Relaxed structures: Hf6TaNbC8

Biaxial strain was applied to Hf6TaNbC8 in the (001) plane. Positive strain is tensile. Indices refer to the conventional cell of the ordered crystal (C2/m). The atoms and the rest of the lattice relaxed, so that the only stress is the imposed one.

Hf6TaNbC8 (C2/m), relaxed in PBEsol (GPAW):
{"group": "C2/m", "cell": {"a": 21.209, "b": 3.23, "c": 5.594, "beta": 95.06}, "sites": [["C", "4i", 0.0591, 0, 0.6853], ["C", "4i", 0.0593, 0.5, 0.1874], ["C", "4i", 0.1863, 0, 0.0619], ["C", "4i", 0.1864, 0.5, 0.5623], ["Hf", "4i", 0.1236, 0.5, 0.8749], ["Hf", "4i", 0.1237, 0, 0.3745], ["Hf", "4i", 0.2499, 0, 0.75], ["Nb", "2a", 0, 0, 0], ["Ta", "2d", 0, 0.5, 0.5]]}

Hf6TaNbC8 (C2/m), -1.5% biaxial strain in the (001) plane, relaxed in r2SCAN (VASP):
{"group": "C2/m", "cell": {"a": 20.985, "b": 3.196, "c": 5.661, "beta": 94.85}, "sites": [["C", "4i", 0.0596, 0, 0.6847], ["C", "4i", 0.0599, 0.5, 0.1879], ["C", "4i", 0.1864, 0, 0.0619], ["C", "4i", 0.1866, 0.5, 0.5625], ["Hf", "4i", 0.1238, 0.5, 0.8752], ["Hf", "4i", 0.1239, 0, 0.3747], ["Hf", "4i", 0.2499, 0, 0.75], ["Nb", "2a", 0, 0, 0], ["Ta", "2d", 0, 0.5, 0.5]]}

Hf6TaNbC8 (C2/m), -1.5% biaxial strain in the (001) plane, relaxed in PBEsol (GPAW):
{"group": "C2/m", "cell": {"a": 20.891, "b": 3.182, "c": 5.64, "beta": 94.78}, "sites": [["C", "4i", 0.0592, 0, 0.6852], ["C", "4i", 0.0594, 0.5, 0.1872], ["C", "4i", 0.1864, 0, 0.062], ["C", "4i", 0.1865, 0.5, 0.5623], ["Hf", "4i", 0.1236, 0.5, 0.875], ["Hf", "4i", 0.1237, 0, 0.3746], ["Hf", "4i", 0.2499, 0, 0.75], ["Nb", "2a", 0, 0, 0], ["Ta", "2d", 0, 0.5, 0.5]]}

Hf6TaNbC8 (C2/m), -3% biaxial strain in the (001) plane, relaxed in r2SCAN (VASP):
{"group": "C2/m", "cell": {"a": 20.665, "b": 3.147, "c": 5.706, "beta": 94.62}, "sites": [["C", "4i", 0.0597, 0, 0.6846], ["C", "4i", 0.0599, 0.5, 0.1877], ["C", "4i", 0.1865, 0, 0.0619], ["C", "4i", 0.1866, 0.5, 0.5624], ["Hf", "4i", 0.1237, 0.5, 0.8753], ["Hf", "4i", 0.1239, 0, 0.3748], ["Hf", "4i", 0.2499, 0, 0.75], ["Nb", "2a", 0, 0, 0], ["Ta", "2d", 0, 0.5, 0.5]]}

Hf6TaNbC8 (C2/m), -3% biaxial strain in the (001) plane, relaxed in PBEsol (GPAW):
{"group": "C2/m", "cell": {"a": 20.573, "b": 3.134, "c": 5.688, "beta": 94.49}, "sites": [["C", "4i", 0.0593, 0, 0.685], ["C", "4i", 0.0594, 0.5, 0.187], ["C", "4i", 0.1864, 0, 0.062], ["C", "4i", 0.1865, 0.5, 0.5623], ["Hf", "4i", 0.1235, 0.5, 0.8749], ["Hf", "4i", 0.1237, 0, 0.3745], ["Hf", "4i", 0.2499, 0, 0.7501], ["Nb", "2a", 0, 0, 0], ["Ta", "2d", 0, 0.5, 0.5]]}

Hf6TaNbC8 (C2/m), -4.5% biaxial strain in the (001) plane, relaxed in r2SCAN (VASP):
{"group": "C2/m", "cell": {"a": 20.346, "b": 3.099, "c": 5.753, "beta": 94.39}, "sites": [["C", "4i", 0.0598, 0, 0.6843], ["C", "4i", 0.06, 0.5, 0.1875], ["C", "4i", 0.1865, 0, 0.0619], ["C", "4i", 0.1866, 0.5, 0.5624], ["Hf", "4i", 0.1236, 0.5, 0.8753], ["Hf", "4i", 0.1239, 0, 0.3749], ["Hf", "4i", 0.2499, 0, 0.7501], ["Nb", "2a", 0, 0, 0], ["Ta", "2d", 0, 0.5, 0.5]]}

Hf6TaNbC8 (C2/m), -4.5% biaxial strain in the (001) plane, relaxed in PBEsol (GPAW):
{"group": "C2/m", "cell": {"a": 20.255, "b": 3.085, "c": 5.738, "beta": 94.2}, "sites": [["C", "4i", 0.0594, 0, 0.6848], ["C", "4i", 0.0595, 0.5, 0.1866], ["C", "4i", 0.1864, 0, 0.062], ["C", "4i", 0.1865, 0.5, 0.5622], ["Hf", "4i", 0.1234, 0.5, 0.8748], ["Hf", "4i", 0.1237, 0, 0.3744], ["Hf", "4i", 0.2499, 0, 0.7501], ["Nb", "2a", 0, 0, 0], ["Ta", "2d", 0, 0.5, 0.5]]}

Hf6TaNbC8 (C2/m), -4.5% biaxial strain in the (001) plane, other dimensions held, relaxed in r2SCAN (VASP):
{"group": "C2/m", "cell": {"a": 20.346, "b": 3.099, "c": 5.617, "beta": 94.82}, "sites": [["C", "4i", 0.0598, 0, 0.6849], ["C", "4i", 0.06, 0.5, 0.1876], ["C", "4i", 0.1865, 0, 0.062], ["C", "4i", 0.1866, 0.5, 0.5624], ["Hf", "4i", 0.1238, 0.5, 0.8751], ["Hf", "4i", 0.124, 0, 0.3747], ["Hf", "4i", 0.2499, 0, 0.7501], ["Nb", "2a", 0, 0, 0], ["Ta", "2d", 0, 0.5, 0.5]]}

Hf6TaNbC8 (C2/m), -4.5% biaxial strain in the (001) plane, other dimensions held, relaxed in PBEsol (GPAW):
{"group": "C2/m", "cell": {"a": 20.255, "b": 3.085, "c": 5.592, "beta": 94.83}, "sites": [["C", "4i", 0.0594, 0, 0.6855], ["C", "4i", 0.0595, 0.5, 0.1869], ["C", "4i", 0.1865, 0, 0.0621], ["C", "4i", 0.1865, 0.5, 0.5623], ["Hf", "4i", 0.1236, 0.5, 0.8748], ["Hf", "4i", 0.1237, 0, 0.3745], ["Hf", "4i", 0.25, 0, 0.75], ["Nb", "2a", 0, 0, 0], ["Ta", "2d", 0, 0.5, 0.5]]}
